Monoclinic Nb2FeNiS2 from first principles

The starting structure is that of CoSbS (Pmn2_1), with Sb replaced by Nb and Co replaced by equal parts of Fe and Ni in one ordered arrangement.

Structure relaxed by PBE in the program VASP. Relaxed separately: the machine-learned potential PET-OMat-S.

Computing times, on virtual CPUs of a shared server
Method | k-points | One run
PBE (VASP) | 8×11×8 | 2.9 min on 2 CPUs
PET-OMat-S | n/a | under 1 s on 1 CPU
One run is the wall time to compute the 6-atom cell from scratch, at fixed geometry with those k-points, plus any analysis of its bands, orbitals and charges, which differs between methods.

The density of states is a broadened average over interpolated bands, and can be 20% or more from the value at the Fermi level itself. The properties listed below are for a state without spin. Of similar compositions that were left so, about one in seven turned out to have a magnetic state that lies lower, so the missing moment may come from the set-up. The formation energy's elemental references include the S8 molecule.

data_Nb2FeNiS2
_symmetry_space_group_name_H-M 'Pm'
_symmetry_Int_Tables_number 6
_cell_length_a 4.804
_cell_length_b 3.57
_cell_length_c 5.188
_cell_angle_alpha 90
_cell_angle_beta 91.8
_cell_angle_gamma 90
loop_
_atom_site_label
_atom_site_fract_x
_atom_site_fract_y
_atom_site_fract_z
S1 0.3889 0.5 0.148
S2 0.6086 0 0.6471
Fe1 0.7777 0.5 0.4235
Ni1 0.2494 0 0.9246
Nb1 0.111 0 0.4293
Nb2 0.8645 0.5 0.943

Formation energy (eV/atom): PBE gives −0.425, PET-OMat-S gives −0.390
Bulk modulus (GPa): PET-OMat-S gives 128
Density of states within 0.4 eV of E_F (states/eV per atom): PBE gives 0.43

At 0 K, PET-OMat-S finds no imaginary vibration in a supercell of 48 atoms.